Relaxed structures: ZnS

One point defect at a time was put into ZnS: S vacancy; Zn vacancy; Zn interstitial. The perfect cell has 32 atoms. Its lattice was held, and the atoms relaxed.

ZnS (F-43m), relaxed in LDA (Quantum ESPRESSO):
{"group": "F-43m", "cell": {"a": 5.294}, "sites": [["S", "4d", 0.25, 0.25, 0.75], ["Zn", "4a", 0, 0, 0]]}

A neutral S vacancy in ZnS (F-43m), 32-atom cell, relaxed in LDA (Quantum ESPRESSO):
{"group": "I-43m", "cell": {"a": 10.587}, "sites": [["S", "6b", 0, 0, 0.5], ["S", "24g", 0.0011, 0.2447, 0.2447], ["Zn", "8c", 0.106, 0.106, 0.106], ["Zn", "24g", 0.1253, 0.3725, 0.3725]]}

A neutral Zn vacancy in ZnS (F-43m), 32-atom cell, spin-polarized, relaxed in LDA (Quantum ESPRESSO):
{"group": "I-43m", "cell": {"a": 10.587}, "sites": [["S", "8c", 0.1187, 0.1187, 0.8813], ["S", "24g", 0.1254, 0.3743, 0.6257], ["Zn", "6b", 0, 0, 0.5], ["Zn", "24g", 0.0032, 0.246, 0.754]]}

A neutral Zn interstitial in ZnS (F-43m), 32-atom cell, relaxed in LDA (Quantum ESPRESSO):
{"group": "I-43m", "cell": {"a": 10.587}, "sites": [["S", "8c", 0.1378, 0.1378, 0.1378], ["S", "24g", 0.1224, 0.1224, 0.6244], ["Zn", "2a", 0, 0, 0], ["Zn", "8c", 0.239, 0.239, 0.761], ["Zn", "12d", 0, 0.25, 0.5], ["Zn", "12e", 0, 0, 0.2493]]}
